Relaxed structures: Te6O11Br2

One point defect at a time was put into Te6O11Br2: O vacancy (site 1 of 4); Te vacancy (3-fold site); O interstitial. The perfect cell has 38 atoms. Its lattice was held, and the atoms relaxed.

A neutral O vacancy (site 1 of 4) in Te6O11Br2 (Cmcm), 38-atom cell, relaxed in PBE+D3(BJ):
{"group": "Amm2", "cell": {"a": 15.607, "b": 11.75, "c": 6.913}, "sites": [["Br", "4d", 0, 0.1749, 0.6851], ["Br", "4e", 0.5, 0.1722, 0.3134], ["O", "2b", 0.5, 0, 0.9328], ["O", "4c", 0.1291, 0, 0.4193], ["O", "4c", 0.3674, 0, 0.5803], ["O", "8f", 0.1479, 0.1233, 0.0774], ["O", "8f", 0.213, 0.1506, 0.6658], ["O", "8f", 0.2853, 0.1475, 0.3317], ["O", "8f", 0.3435, 0.1227, 0.9247], ["Te", "4c", 0.1, 0, 0.924], ["Te", "4c", 0.3902, 0, 0.0773], ["Te", "8f", 0.1627, 0.1581, 0.3696], ["Te", "8f", 0.3357, 0.1576, 0.6318]]}

A neutral O interstitial in Te6O11Br2 (Cmcm), 38-atom cell, spin-polarized, relaxed in PBE+D3(BJ):
39
Lattice="0 -3.4565 -5.875 0 3.4565 -5.875 15.6066 0 0" pbc="T T T"
O 9.216 -0.495 -10.352
O 14.194 -0.495 -10.352
O 1.48 0.508 -10.289
O 6.323 0.508 -10.289
Br 11.705 -1.351 -8.027
Br 3.902 1.274 -7.891
Te 1.356 -0.907 -7.713
Te 6.448 -0.907 -7.713
Te 9.153 0.927 -7.736
Te 14.257 0.927 -7.736
O 8.364 -1.174 -7.64
O 15.046 -1.174 -7.64
O 0.596 1.137 -7.594
O 7.207 1.137 -7.594
O 11.705 1.121 -7.581
O 3.902 -3.019 -5.864
Te 9.954 -2.904 -5.891
Te 13.455 -2.904 -5.891
O 1.87 -0.58 -5.855
O 5.933 -0.58 -5.855
O 9.562 0.543 -5.871
O 13.848 0.543 -5.871
Te 2.188 2.899 -5.865
Te 5.615 2.899 -5.865
O 11.705 3.079 -5.801
O 8.332 -1.125 -4.102
O 15.078 -1.125 -4.102
O 0.64 1.165 -4.113
O 7.163 1.165 -4.113
Te 1.403 -0.936 -4
Te 6.401 -0.936 -4
Te 9.068 0.923 -4.024
Te 14.342 0.923 -4.024
Br 11.705 -1.158 -3.906
Br 3.902 1.261 -3.83
O 9.279 -0.506 -1.462
O 14.13 -0.506 -1.462
O 1.46 0.503 -1.416
O 6.343 0.503 -1.416
